Relaxed structures: ZrGaAl2

In ZrGaAl2, one Ga atom in 9 was replaced by Zn or Sn. All runs used one cell of 36 atoms, in which the atoms and the lattice relaxed.

ZrGaAl2 (I4/mmm), relaxed in HSE06:
{"group": "I4/mmm", "cell": {"a": 3.914, "c": 9.133}, "sites": [["Al", "4d", 0, 0.5, 0.25], ["Ga", "2b", 0, 0, 0.5], ["Zr", "2a", 0, 0, 0]]}

ZrGaAl2 (I4/mmm), relaxed in HSEsol:
{"group": "I4/mmm", "cell": {"a": 3.887, "c": 9.076}, "sites": [["Al", "4d", 0, 0.5, 0.25], ["Ga", "2b", 0, 0, 0.5], ["Zr", "2a", 0, 0, 0]]}

Zn substituting for Ga in ZrGaAl2 (I4/mmm), 1 in 9, relaxed in r2SCAN:
{"group": "I4/mmm", "cell": {"a": 11.746, "c": 9.113}, "sites": [["Al", "4d", 0, 0.5, 0.25], ["Al", "16k", 0.1666, 0.3334, 0.25], ["Al", "16n", 0, 0.1657, 0.2526], ["Ga", "8h", 0.1659, 0.1659, 0], ["Ga", "8j", 0, 0.3326, 0.5], ["Zn", "2b", 0, 0, 0.5], ["Zr", "2a", 0, 0, 0], ["Zr", "8h", 0.1684, 0.1684, 0.5], ["Zr", "8i", 0, 0.3335, 0]]}

Zn substituting for Ga in ZrGaAl2 (I4/mmm), 1 in 9, relaxed in PBEsol:
{"group": "I4/mmm", "cell": {"a": 11.691, "c": 9.067}, "sites": [["Al", "4d", 0, 0.5, 0.25], ["Al", "16k", 0.1666, 0.3334, 0.25], ["Al", "16n", 0, 0.1658, 0.2526], ["Ga", "8h", 0.1659, 0.1659, 0], ["Ga", "8j", 0, 0.3327, 0.5], ["Zn", "2b", 0, 0, 0.5], ["Zr", "2a", 0, 0, 0], ["Zr", "8h", 0.1683, 0.1683, 0.5], ["Zr", "8i", 0, 0.3335, 0]]}

Zn substituting for Ga in ZrGaAl2 (I4/mmm), 1 in 9, relaxed in HSE06:
{"group": "I4/mmm", "cell": {"a": 11.751, "c": 9.127}, "sites": [["Al", "4d", 0, 0.5, 0.25], ["Al", "16k", 0.1666, 0.3334, 0.25], ["Al", "16n", 0, 0.1658, 0.2526], ["Ga", "8h", 0.1657, 0.1657, 0], ["Ga", "8j", 0, 0.3326, 0.5], ["Zn", "2b", 0, 0, 0.5], ["Zr", "2a", 0, 0, 0], ["Zr", "8h", 0.1687, 0.1687, 0.5], ["Zr", "8i", 0, 0.3335, 0]]}

Zn substituting for Ga in ZrGaAl2 (I4/mmm), 1 in 9, relaxed in HSEsol:
{"group": "I4/mmm", "cell": {"a": 11.672, "c": 9.064}, "sites": [["Al", "4d", 0, 0.5, 0.25], ["Al", "16k", 0.1666, 0.3334, 0.25], ["Al", "16n", 0, 0.1658, 0.2525], ["Ga", "8h", 0.1658, 0.1658, 0], ["Ga", "8j", 0, 0.3326, 0.5], ["Zn", "2b", 0, 0, 0.5], ["Zr", "2a", 0, 0, 0], ["Zr", "8h", 0.1686, 0.1686, 0.5], ["Zr", "8i", 0, 0.3335, 0]]}

Sn substituting for Ga in ZrGaAl2 (I4/mmm), 1 in 9, relaxed in r2SCAN:
{"group": "I4/mmm", "cell": {"a": 11.784, "c": 9.149}, "sites": [["Al", "4d", 0, 0.5, 0.25], ["Al", "16k", 0.1665, 0.3335, 0.25], ["Al", "16n", 0, 0.1686, 0.247], ["Ga", "8h", 0.1656, 0.1656, 0], ["Ga", "8j", 0, 0.3338, 0.5], ["Sn", "2b", 0, 0, 0.5], ["Zr", "2a", 0, 0, 0], ["Zr", "8h", 0.1697, 0.1697, 0.5], ["Zr", "8i", 0, 0.3335, 0]]}

Sn substituting for Ga in ZrGaAl2 (I4/mmm), 1 in 9, relaxed in PBEsol:
{"group": "I4/mmm", "cell": {"a": 11.729, "c": 9.106}, "sites": [["Al", "4d", 0, 0.5, 0.25], ["Al", "16k", 0.1665, 0.3335, 0.25], ["Al", "16n", 0, 0.1686, 0.2469], ["Ga", "8h", 0.1656, 0.1656, 0], ["Ga", "8j", 0, 0.3338, 0.5], ["Sn", "2b", 0, 0, 0.5], ["Zr", "2a", 0, 0, 0], ["Zr", "8h", 0.1697, 0.1697, 0.5], ["Zr", "8i", 0, 0.3334, 0]]}

Sn substituting for Ga in ZrGaAl2 (I4/mmm), 1 in 9, relaxed in HSE06:
{"group": "I4/mmm", "cell": {"a": 11.784, "c": 9.161}, "sites": [["Al", "4d", 0, 0.5, 0.25], ["Al", "16k", 0.1666, 0.3334, 0.25], ["Al", "16n", 0, 0.1686, 0.2469], ["Ga", "8h", 0.1657, 0.1657, 0], ["Ga", "8j", 0, 0.3338, 0.5], ["Sn", "2b", 0, 0, 0.5], ["Zr", "2a", 0, 0, 0], ["Zr", "8h", 0.1695, 0.1695, 0.5], ["Zr", "8i", 0, 0.3335, 0]]}

Sn substituting for Ga in ZrGaAl2 (I4/mmm), 1 in 9, relaxed in HSEsol:
{"group": "I4/mmm", "cell": {"a": 11.705, "c": 9.102}, "sites": [["Al", "4d", 0, 0.5, 0.25], ["Al", "16k", 0.1666, 0.3334, 0.25], ["Al", "16n", 0, 0.1686, 0.2469], ["Ga", "8h", 0.1657, 0.1657, 0], ["Ga", "8j", 0, 0.3338, 0.5], ["Sn", "2b", 0, 0, 0.5], ["Zr", "2a", 0, 0, 0], ["Zr", "8h", 0.1695, 0.1695, 0.5], ["Zr", "8i", 0, 0.3335, 0]]}
